Crystal record: PtSnV2Se8 (P3m1)

The starting structure is that of SnSe2 (P-3m1), with 1/2 of the Sn replaced by V and 1/4 of the Sn replaced by Pt in one ordered arrangement.

We optimised the atoms and lattice with plane-wave rev-vdW-DF2 in VASP, keeping the symmetry.

Computing times, on virtual CPUs of a shared server
Method | k-points | One run
rev-vdW-DF2 (VASP) | 10×10×2 | 3.9 min on 16 CPUs
One run is the wall time to compute the 12-atom cell from scratch, at fixed geometry with those k-points, plus any analysis of its bands, orbitals and charges, which differs between methods.

A machine-learned potential finds that this structure, once disturbed, distorts and gains at least 13 meV per atom. The density of states is a broadened average over interpolated bands, and can be 20% or more from the value at the Fermi level itself. The spins were started parallel, and another order may lie lower.

data_PtSnV2Se8
_symmetry_space_group_name_H-M 'P3m1'
_symmetry_Int_Tables_number 156
_cell_length_a 3.647
_cell_length_b 3.647
_cell_length_c 23.004
_cell_angle_alpha 90
_cell_angle_beta 90
_cell_angle_gamma 120
loop_
_atom_site_label
_atom_site_fract_x
_atom_site_fract_y
_atom_site_fract_z
V1 0 0 0.9968
V2 0 0 0.2415
Se1 0.6667 0.3333 0.1788
Se2 0.3333 0.6667 0.0588
Se3 0.6667 0.3333 0.4284
Se4 0.3333 0.6667 0.3036
Se5 0.6667 0.3333 0.7014
Se6 0.3333 0.6667 0.5739
Se7 0.6667 0.3333 0.9344
Se8 0.3333 0.6667 0.8203
Sn1 0 0 0.501
Pt1 0 0 0.7612

Method | Formation energy (eV/atom) | Spin moment per atom (μB) | Volume per atom (Å³) | Density of states within 0.4 eV of E_F (states/eV per atom)
rev-vdW-DF2 | −0.466 | 0.19 | 22.08 | 0.51

It has no band gap in rev-vdW-DF2, and the states at the Fermi level are mainly V d and Se p.